Relaxed structures: InGa2As3

One point defect at a time was put into InGa2As3: Ga vacancy (site 2 of 3); Ga-on-In antisite; As-on-In antisite. The perfect cell has 24 atoms. Its lattice was held, and the atoms relaxed.

A neutral As-on-In antisite in InGa2As3 (Pmm2), 24-atom cell, spin-polarized, relaxed in r2SCAN (VASP):
24
Lattice="-4.1068 0 -5.8177 4.1068 0 -5.8177 0 -12.3469 0" pbc="T T T"
Ga 0 -6.169 -11.593
As 0 -8.113 -10.11
As 0 -4.255 -10.054
As 0 -0.015 -10.128
Ga -2.052 -8.146 -8.72
Ga 2.052 -8.146 -8.72
Ga -2.069 -4.21 -8.7
Ga 2.069 -4.21 -8.7
As -2.043 -10.259 -7.439
As 2.043 -10.259 -7.439
As -2.066 -2.076 -7.429
As 2.066 -2.076 -7.429
As -2.06 -6.179 -7.193
As 2.06 -6.179 -7.193
In 0 -10.219 -5.828
Ga 0 -6.173 -5.798
In 0 -2.11 -5.809
As 0 -12.335 -4.292
As 0 -8.1 -4.288
As 0 -4.243 -4.287
Ga -2.048 -12.342 -2.941
Ga 2.048 -12.342 -2.941
In 0 -10.235 -0.031
As 0 -2.121 -0.016

A neutral As-on-In antisite in InGa2As3 (Pmm2), 24-atom cell, spin-polarized, relaxed in PBEsol (VASP):
24
Lattice="-4.0978 0 -5.8089 4.0978 0 -5.8089 0 -12.3419 0" pbc="T T T"
Ga 0 -6.163 -11.593
As 0 -2.12 -11.616
As 0 -8.105 -10.103
As 0 -4.237 -10.058
As 0 -0.025 -10.109
Ga -2.048 -8.142 -8.71
Ga 2.048 -8.142 -8.71
As -2.036 -10.252 -7.429
As 2.036 -10.252 -7.429
As -2.067 -2.08 -7.402
As 2.067 -2.08 -7.402
As -2.049 -6.175 -7.191
As 2.049 -6.175 -7.191
In 0 -10.215 -5.816
Ga 0 -6.174 -5.793
In 0 -2.111 -5.79
As 0 -12.331 -4.286
As 0 -8.098 -4.285
As 0 -4.244 -4.284
Ga -2.039 -12.339 -2.926
Ga 2.039 -12.339 -2.926
Ga -2.031 -4.204 -2.879
Ga 2.031 -4.204 -2.879
In 0 -10.234 -0.03
